Cu2CoSe3 (Pmmn)

Cu2CoSe3 was built from Cu2CoO3 (Pmmn) by replacing O by Se.

The geometry is from r2SCAN (VASP, 520 eV cutoff) under symmetry constraints. Single-point runs followed with SCAN+rVV10 (VASP) and SCAN (GPAW). Values from PBEsol (VASP) follow a separate relaxation.

Computing times, on virtual CPUs of a shared Intel Xeon server
Method | k-points | One run
r2SCAN (VASP) | 6×3×7 | not given
PBEsol (VASP) | 6×3×7 | not given
SCAN+rVV10 (VASP) | 6×3×7 | not given
SCAN (GPAW) | 6×3×7 | 4.5 min on 8 CPUs
HSE06 (VASP) | 4×2×4 | not given
One run is the wall time to compute the 12-atom cell from scratch, at fixed geometry with those k-points, plus any analysis of its bands, orbitals and charges, which differs between methods.

A machine-learned potential finds that this structure, once disturbed, distorts and gains at least 52 meV per atom. The properties listed below are for a state with no moment on Co. Optical values are for the mean permittivity over polarisations, from direct transitions, broadened by 0.1 eV or more, and lack excitons, local fields and phonons. They have a k-mesh of their own (10×6×12), which can leave them a few per cent off. Free electrons have Gaussian fillings of 0.2 eV here, and an assumed damping of 0.1 eV. In tests on known metals, the reflectance of orange or red light was typically 5 points off, but up to 30 in coloured ones such as copper and gold. In tests on known crystals, the index and extinction at 193 nm were typically 0.1 off, and at times 0.6. SCAN+rVV10 is the meta-GGA SCAN with nonlocal correlation for dispersion forces. The density of states is a broadened average over interpolated bands, and can be 20% or more from the value at the Fermi level itself.

The crystal is orthorhombic, Pmmn (No. 59, origin choice 1), with a = 5.081 Å, b = 11.452 Å, c = 3.599 Å. Its sites are Se 2b (1/2, 0, 0.473), 4e (0, 0.1376, 0.940); Co 2a (0, 0, 0.436); Cu 4e (0, 0.3486, 0.043).

Property | Method and value
Formation energy (eV/atom) | r2SCAN gives −0.109, PBEsol gives −0.075
Volume per atom (Å³) | r2SCAN gives 17.45, PBEsol gives 16.85
Reflectance at 589 nm (%) | r2SCAN gives 49.5, PBEsol gives 52.3
Refractive index at 589 nm | r2SCAN gives 1.86, PBEsol gives 2.00
Extinction coefficient at 193 nm | r2SCAN gives 1.55, PBEsol gives 1.60
Density of states within 0.4 eV of E_F (states/eV per atom) | r2SCAN gives 0.56, PBEsol gives 0.69, SCAN+rVV10 gives 0.51, SCAN gives 0.49

It has no band gap in r2SCAN, and the states at the Fermi level are mainly Se p, Cu d and Co d. PBEsol+DMFT in the program w2dynamics has no result, as it moved more charge than its fixed density allows.